Relaxed structures: SnSi2

In SnSi2, every Sn atom was replaced by C, Ge or Pb. Each began in the structure of SnSi2, and the atoms and the lattice relaxed within its symmetry.

CSi2 (P3m1), relaxed in PBE:
{"group": "P3m1", "cell": {"a": 3.225, "c": 8.606}, "sites": [["C", "1a", 0, 0, 0.7703], ["C", "1b", "1/3", "2/3", 0.0603], ["Si", "1a", 0, 0, 0.5497], ["Si", "1b", "1/3", "2/3", 0.8382], ["Si", "1c", "2/3", "1/3", 0.1284], ["Si", "1c", "2/3", "1/3", 0.4032]]}

GeSi2 (P3m1), relaxed in PBE:
{"group": "P3m1", "cell": {"a": 3.928, "c": 9.62}, "sites": [["Ge", "1a", 0, 0, 0.7484], ["Ge", "1b", "1/3", "2/3", 0.0851], ["Si", "1a", 0, 0, 0.4959], ["Si", "1b", "1/3", "2/3", 0.8335], ["Si", "1c", "2/3", "1/3", 0.1706], ["Si", "1c", "2/3", "1/3", 0.4165]]}

PbSi2 (P3m1), relaxed in PBE:
{"group": "P3m1", "cell": {"a": 4.23, "c": 10.463}, "sites": [["Pb", "1a", 0, 0, 0.7388], ["Pb", "1b", "1/3", "2/3", 0.0925], ["Si", "1a", 0, 0, 0.4789], ["Si", "1b", "1/3", "2/3", 0.8356], ["Si", "1c", "2/3", "1/3", 0.1895], ["Si", "1c", "2/3", "1/3", 0.4148]]}

PbSi2 (P3m1), held on the lattice of SnSi2, relaxed in PBE:
{"group": "P3m1", "cell": {"a": 4.149, "c": 10.189}, "sites": [["Pb", "1a", 0, 0, 0.7381], ["Pb", "1b", "1/3", "2/3", 0.0923], ["Si", "1a", 0, 0, 0.478], ["Si", "1b", "1/3", "2/3", 0.8352], ["Si", "1c", "2/3", "1/3", 0.1894], ["Si", "1c", "2/3", "1/3", 0.4169]]}
